Relaxed structures: BaSi2

In BaSi2, one Ba atom in 8 was replaced by Na, Ce or Lu. All runs used one cell of 24 atoms, in which the atoms and the lattice relaxed.

BaSi2 (P4332), relaxed in LC-ωPBE (our DFT code):
{"group": "P4_332", "cell": {"a": 6.652}, "sites": [["Ba", "4b", 0.125, 0.875, 0.375], ["Si", "8c", 0.0824, 0.4176, 0.5824]]}

Na substituting for Ba in BaSi2 (P4332), 1 in 8, relaxed in PBEsol (our DFT code):
{"group": "R32", "cell": {"a": 9.355, "c": 23.051}, "sites": [["Ba", "3b", 0, 0, 0.5], ["Ba", "18f", 0.005, 0.2542, 0.7487], ["Na", "3a", 0, 0, 0], ["Si", "6c", 0, 0, 0.1456], ["Si", "6c", 0, 0, 0.3544], ["Si", "18f", 0.0504, 0.6063, 0.2987], ["Si", "18f", 0.0538, 0.6075, 0.7995]]}

Na substituting for Ba in BaSi2 (P4332), 1 in 8, relaxed in vdW-DF3-opt2 (Quantum ESPRESSO):
{"group": "R32", "cell": {"a": 9.431, "c": 23.236}, "sites": [["Ba", "3b", 0, 0, 0.5], ["Ba", "18f", 0.0047, 0.2539, 0.7487], ["Na", "3a", 0, 0, 0], ["Si", "6c", 0, 0, 0.1454], ["Si", "6c", 0, 0, 0.3544], ["Si", "18f", 0.0497, 0.6056, 0.2987], ["Si", "18f", 0.054, 0.6076, 0.7996]]}

Na substituting for Ba in BaSi2 (P4332), 1 in 8, relaxed in r2SCAN (our DFT code):
{"group": "R32", "cell": {"a": 9.46, "c": 23.262}, "sites": [["Ba", "3a", 0, 0, 0], ["Ba", "18f", 0.0053, 0.2545, 0.2487], ["Na", "3b", 0, 0, 0.5], ["Si", "6c", 0, 0, 0.145], ["Si", "6c", 0, 0, 0.3556], ["Si", "18f", 0.0512, 0.6081, 0.7985], ["Si", "18f", 0.0551, 0.6096, 0.2992]]}

Na substituting for Ba in BaSi2 (P4332), 1 in 8, relaxed in HSE06 (our DFT code):
{"group": "R32", "cell": {"a": 9.429, "c": 23.208}, "sites": [["Ba", "3a", 0, 0, 0], ["Ba", "18f", 0.0056, 0.255, 0.2486], ["Na", "3b", 0, 0, 0.5], ["Si", "6c", 0, 0, 0.1451], ["Si", "6c", 0, 0, 0.355], ["Si", "18f", 0.051, 0.6075, 0.7986], ["Si", "18f", 0.0548, 0.609, 0.2993]]}

Ce substituting for Ba in BaSi2 (P4332), 1 in 8, spin-polarized, relaxed in PBEsol (our DFT code):
{"group": "R32", "cell": {"a": 9.343, "c": 22.995}, "sites": [["Ba", "3a", 0, 0, 0], ["Ba", "18f", 0.0055, 0.2508, 0.7484], ["Ce", "3b", 0, 0, 0.5], ["Si", "6c", 0, 0, 0.1482], ["Si", "6c", 0, 0, 0.3621], ["Si", "18f", 0.0468, 0.5999, 0.7999], ["Si", "18f", 0.0538, 0.6097, 0.298]]}

Ce substituting for Ba in BaSi2 (P4332), 1 in 8, spin-polarized, relaxed in r2SCAN (our DFT code):
{"group": "R32", "cell": {"a": 9.458, "c": 23.258}, "sites": [["Ba", "3b", 0, 0, 0.5], ["Ba", "18f", 0.0047, 0.2506, 0.2486], ["Ce", "3a", 0, 0, 0], ["Si", "6c", 0, 0, 0.1384], ["Si", "6c", 0, 0, 0.3525], ["Si", "18f", 0.0482, 0.6028, 0.2995], ["Si", "18f", 0.0547, 0.611, 0.7979]]}

Lu substituting for Ba in BaSi2 (P4332), 1 in 8, relaxed in PBEsol (our DFT code):
{"group": "R32", "cell": {"a": 9.317, "c": 22.912}, "sites": [["Ba", "3b", 0, 0, 0.5], ["Ba", "18f", 0.004, 0.2507, 0.2488], ["Lu", "3a", 0, 0, 0], ["Si", "6c", 0, 0, 0.1312], ["Si", "6c", 0, 0, 0.3519], ["Si", "18f", 0.044, 0.5969, 0.3001], ["Si", "18f", 0.0526, 0.6093, 0.7985]]}

Lu substituting for Ba in BaSi2 (P4332), 1 in 8, relaxed in r2SCAN (our DFT code):
{"group": "R32", "cell": {"a": 9.426, "c": 23.127}, "sites": [["Ba", "3b", 0, 0, 0.5], ["Ba", "18f", 0.0041, 0.251, 0.2488], ["Lu", "3a", 0, 0, 0], ["Si", "6c", 0, 0, 0.1305], ["Si", "6c", 0, 0, 0.3523], ["Si", "18f", 0.0445, 0.5989, 0.2998], ["Si", "18f", 0.0538, 0.6113, 0.7984]]}
